ZnCd3P8 (C222)

ZnCd3P8 was modelled from CdAs2 (I4122) by replacing As by P, then replacing 25% of the Cd by Zn in an ordered pattern.

Method
VASP relaxed the cell in PBEsol, with PBE PAW potentials (P, Zn, Cd), a 450 eV cutoff, Gaussian smearing of 0.02 eV. That geometry also served for the hybrid HSE03 (VASP). A copy was also relaxed with the machine-learned potential PET-OMAD-S.

Computing times, on virtual CPUs of a shared server
Method | k-points | One run
PBEsol (VASP) | 6×4×4 | 3.6 min on 1 CPU
HSE03 (VASP) | 3×2×2 | 4.4 min on 2 CPUs
PET-OMAD-S | n/a | under 1 s on 1 CPU
One run is the wall time to compute the 12-atom cell from scratch, at fixed geometry with those k-points, plus any analysis of its bands, orbitals and charges, which differs between methods.

The formation energy's elemental references include orthorhombic P.

Properties
Method | Band gap (eV) | Formation energy (eV/atom) | Volume per atom (Å³) | Bulk modulus (GPa)
PBEsol | 0.72 | −0.119 | 20.75 | n/a
HSE03 | 1.37 | n/a | n/a | n/a
PET-OMAD-S | n/a | −0.119 | 20.79 | 53

In PBEsol the gap is nearly direct in this ordered cell; the valence edge is mainly P p; the conduction edge is mainly Cd s and P s.

Stability
At 0 K, PET-OMAD-S finds no imaginary vibration in a supercell of 24 atoms. Its PBEsol energy of mixing from CdP2 and ZnP2 in the I4122 structure is +4 meV/atom.

Structure
The crystal is orthorhombic (C222). Its primitive cell in POSCAR format:
ZnCd3P8
1.0
0 0 -4.3573
0.1113 7.561 0
7.561 0.1113 0
P Zn Cd
8 1 3
Direct
0.8747 0.2543 0.4218
0.3848 0.7369 0.9368
0.1152 0.4368 0.2369
0.6253 0.9218 0.7543
0.3848 0.2631 0.0632
0.8747 0.7457 0.5782
0.6253 0.0782 0.2457
0.1152 0.5632 0.7631
0.75 0.5 0
0.25 0 0.5
0.0137 0 0
0.4863 0.5 0.5